Relaxed structures: CsBr

The outermost plane of Cs on both faces of a (10-10) film of CsBr was replaced by K, Rb or Tl. The film has 12 atoms in its cell. They relaxed, at the in-plane lattice that an earlier step gave it.

A (10-10) film of CsBr, about 13 Å thick, relaxed in PBEsol:
12
Lattice="4.9462 0 0 0 8.6884 0 0 0 24.4229" pbc="T T F"
Cs 0 2.172 6.836
Br 2.473 0.06 7.983
Br 2.473 4.284 7.983
Cs 0 6.516 9.272
Cs 2.473 2.172 10.887
Br 0 0 12.211
Br 0 4.344 12.211
Cs 2.473 6.516 13.536
Cs 0 2.172 15.151
Br 2.473 4.404 16.439
Br 2.473 8.629 16.439
Cs 0 6.516 17.586

A (10-10) film of CsBr, about 13 Å thick, with K for the outermost Cs, relaxed in PBEsol:
12
Lattice="4.9462 0 0 0 8.6884 0 0 0 23.7501" pbc="T T F"
K 0 2.172 7.016
Br 2.473 0.169 7.687
Br 2.473 4.175 7.687
Cs 0 6.516 8.851
Cs 2.473 2.172 10.644
Br 0 0 11.875
Br 0 4.344 11.875
Cs 2.473 6.516 13.107
Cs 0 2.172 14.899
Br 2.473 4.514 16.063
Br 2.473 8.519 16.063
K 0 6.516 16.735

A (10-10) film of CsBr, about 13 Å thick, with Rb for the outermost Cs, relaxed in PBEsol:
12
Lattice="4.9462 0 0 0 8.6884 0 0 0 23.7501" pbc="T T F"
Rb 0 2.172 6.804
Br 2.473 0.109 7.667
Br 2.473 4.235 7.667
Cs 0 6.516 8.894
Cs 2.473 2.172 10.598
Br 0 0 11.875
Br 0 4.344 11.875
Cs 2.473 6.516 13.152
Cs 0 2.172 14.856
Br 2.473 4.453 16.083
Br 2.473 8.579 16.083
Rb 0 6.516 16.946

A (10-10) film of CsBr, about 13 Å thick, with Tl for the outermost Cs, relaxed in PBEsol:
12
Lattice="4.9462 0 0 0 8.6884 0 0 0 23.7501" pbc="T T F"
Tl 0 2.172 6.829
Br 2.473 0.219 7.692
Br 2.473 4.125 7.692
Cs 0 6.516 8.84
Cs 2.473 2.172 10.645
Br 0 0 11.875
Br 0 4.344 11.875
Cs 2.473 6.516 13.105
Cs 0 2.172 14.91
Br 2.473 4.563 16.058
Br 2.473 8.47 16.058
Tl 0 6.516 16.921
